Triclinic Y2InGaAl2N6 from first principles

This crystal was modelled from YGaAlN3 (Cm; itself made from YGa2N3 by substitution) by replacing 50% of the Ga by In in an ordered pattern.

How was it computed?
The geometry is from PBE (our DFT code, 420 eV cutoff). Single-point runs followed with the hybrid HSE06@PBE (GPAW). Values from the machine-learned potential SevenNet-0 follow a separate relaxation.

Computing times, on virtual CPUs of a shared Intel Xeon (Granite Rapids) server
Method | k-points | One run
PBE (our DFT code) | 5×5×5 | 2.2 min on 1 CPU
r2SCAN (our DFT code) | 5×5×5 | 77 s on 1 CPU
HSE06@PBE (GPAW) | 3×3×3 | not given
SevenNet-0 | n/a | under 1 s on 1 CPU
One run is the wall time to compute the 12-atom cell from scratch, at fixed geometry with those k-points, plus any analysis of its bands, orbitals and charges, which differs between methods.

The HSE06@PBE k-mesh misses a band edge, which was reached by a step of 0.08 eV along the PBE bands.

Where are the atoms?
The crystal is triclinic (P1). Its primitive cell in POSCAR format:
Y2InGaAl2N6
1.0
-2.9999 -5.2115 0.0044
-2.9663 5.1923 0.0013
0.0051 0.0016 -5.3484
N Al In Ga Y
6 2 1 1 2
Direct
0.3297 0.9491 0.8962
0.9443 0.3298 0.8595
0.6921 0.0397 0.3416
0.0178 0.6441 0.3419
0.7078 0.7076 0.9156
0.3083 0.3301 0.4124
0.6663 0.0073 0.9896
0.9994 0.6556 0.9897
0.3405 0.9891 0.4878
0.9888 0.3363 0.4912
0.6923 0.688 0.4765
0.3127 0.3234 0.974

What does the calculation predict?
Property | Method and value
Band gap (eV) | PBE gives 2.29, HSE06@PBE gives 3.43
Formation energy (eV/atom) | PBE gives −0.961, SevenNet-0 gives −1.021
Volume per atom (Å³) | PBE gives 13.83, SevenNet-0 gives 13.87
Mean static permittivity | PBE gives 13.0
Bulk modulus (GPa) | PBE gives 146, SevenNet-0 gives 143
Harmonic-mean electron mass (m_e) | PBE gives 0.365

In PBE the gap is indirect; the valence edge is mainly N p.

What is known of its stability?
At 0 K, PBE finds no imaginary vibration at the zone centre.